Relaxed structures: Pt2Ni3TiAl6

A uniaxial stress strained Pt2Ni3TiAl6 along [100]. Positive strain is tensile. Indices refer to the conventional cell of the ordered crystal (Amm2). The atoms and the rest of the lattice relaxed, so that the only stress is the imposed one.

Pt2Ni3TiAl6 (Amm2), +0.75% uniaxial strain along [100], relaxed in r2SCAN (VASP):
{"group": "Amm2", "cell": {"a": 2.867, "b": 6.564, "c": 17.154}, "sites": [["Al", "4e", 0.5, 0.2174, 0.9124], ["Al", "4e", 0.5, 0.2189, 0.0808], ["Al", "4e", 0.5, 0.2401, 0.7556], ["Ni", "2a", 0, 0, 0.3438], ["Ni", "2a", 0, 0, 0.8278], ["Ni", "2a", 0, 0, 0.9973], ["Pt", "2a", 0, 0, 0.1791], ["Pt", "2a", 0, 0, 0.6589], ["Ti", "2a", 0, 0, 0.4954]]}

Pt2Ni3TiAl6 (Amm2), +0.75% uniaxial strain along [100], relaxed in PBEsol (VASP):
{"group": "Amm2", "cell": {"a": 2.862, "b": 6.531, "c": 17.165}, "sites": [["Al", "4e", 0.5, 0.2187, 0.9126], ["Al", "4e", 0.5, 0.2221, 0.0806], ["Al", "4e", 0.5, 0.2414, 0.7558], ["Ni", "2a", 0, 0, 0.3428], ["Ni", "2a", 0, 0, 0.8278], ["Ni", "2a", 0, 0, 0.9978], ["Pt", "2a", 0, 0, 0.1782], ["Pt", "2a", 0, 0, 0.6601], ["Ti", "2a", 0, 0, 0.4952]]}

Pt2Ni3TiAl6 (Amm2), +1.5% uniaxial strain along [100], relaxed in r2SCAN (VASP):
{"group": "Amm2", "cell": {"a": 2.888, "b": 6.529, "c": 17.143}, "sites": [["Al", "4e", 0.5, 0.2175, 0.9125], ["Al", "4e", 0.5, 0.22, 0.0808], ["Al", "4e", 0.5, 0.2406, 0.7556], ["Ni", "2a", 0, 0, 0.3433], ["Ni", "2a", 0, 0, 0.8279], ["Ni", "2a", 0, 0, 0.9975], ["Pt", "2a", 0, 0, 0.1786], ["Pt", "2a", 0, 0, 0.6595], ["Ti", "2a", 0, 0, 0.4953]]}

Pt2Ni3TiAl6 (Amm2), +1.5% uniaxial strain along [100], relaxed in PBEsol (VASP):
{"group": "Amm2", "cell": {"a": 2.884, "b": 6.499, "c": 17.146}, "sites": [["Al", "4e", 0.5, 0.2187, 0.9127], ["Al", "4e", 0.5, 0.2233, 0.0806], ["Al", "4e", 0.5, 0.2419, 0.7558], ["Ni", "2a", 0, 0, 0.3424], ["Ni", "2a", 0, 0, 0.828], ["Ni", "2a", 0, 0, 0.9981], ["Pt", "2a", 0, 0, 0.1777], ["Pt", "2a", 0, 0, 0.6607], ["Ti", "2a", 0, 0, 0.495]]}

Pt2Ni3TiAl6 (Amm2), +2.25% uniaxial strain along [100], relaxed in r2SCAN (VASP):
{"group": "Amm2", "cell": {"a": 2.909, "b": 6.497, "c": 17.125}, "sites": [["Al", "4e", 0.5, 0.2175, 0.9126], ["Al", "4e", 0.5, 0.2213, 0.0807], ["Al", "4e", 0.5, 0.2412, 0.7556], ["Ni", "2a", 0, 0, 0.3429], ["Ni", "2a", 0, 0, 0.8281], ["Ni", "2a", 0, 0, 0.9978], ["Pt", "2a", 0, 0, 0.178], ["Pt", "2a", 0, 0, 0.6602], ["Ti", "2a", 0, 0, 0.4951]]}

Pt2Ni3TiAl6 (Amm2), +2.25% uniaxial strain along [100], relaxed in PBEsol (VASP):
{"group": "Amm2", "cell": {"a": 2.905, "b": 6.462, "c": 17.136}, "sites": [["Al", "4e", 0.5, 0.2188, 0.9128], ["Al", "4e", 0.5, 0.2249, 0.0805], ["Al", "4e", 0.5, 0.2426, 0.7559], ["Ni", "2a", 0, 0, 0.3419], ["Ni", "2a", 0, 0, 0.8282], ["Ni", "2a", 0, 0, 0.9984], ["Pt", "2a", 0, 0, 0.177], ["Pt", "2a", 0, 0, 0.6615], ["Ti", "2a", 0, 0, 0.4948]]}

Pt2Ni3TiAl6 (Amm2), +2.25% uniaxial strain along [100], other dimensions held, relaxed in r2SCAN (VASP):
{"group": "Amm2", "cell": {"a": 2.909, "b": 6.602, "c": 17.153}, "sites": [["Al", "4e", 0.5, 0.2168, 0.9126], ["Al", "4e", 0.5, 0.219, 0.081], ["Al", "4e", 0.5, 0.2398, 0.7551], ["Ni", "2a", 0, 0, 0.344], ["Ni", "2a", 0, 0, 0.8278], ["Ni", "2a", 0, 0, 0.9977], ["Pt", "2a", 0, 0, 0.1789], ["Pt", "2a", 0, 0, 0.6588], ["Ti", "2a", 0, 0, 0.4954]]}

Pt2Ni3TiAl6 (Amm2), +2.25% uniaxial strain along [100], other dimensions held, relaxed in PBEsol (VASP):
{"group": "Amm2", "cell": {"a": 2.905, "b": 6.569, "c": 17.17}, "sites": [["Al", "4e", 0.5, 0.218, 0.9128], ["Al", "4e", 0.5, 0.2226, 0.0808], ["Al", "4e", 0.5, 0.2413, 0.7553], ["Ni", "2a", 0, 0, 0.343], ["Ni", "2a", 0, 0, 0.8277], ["Ni", "2a", 0, 0, 0.9983], ["Pt", "2a", 0, 0, 0.1779], ["Pt", "2a", 0, 0, 0.6602], ["Ti", "2a", 0, 0, 0.495]]}
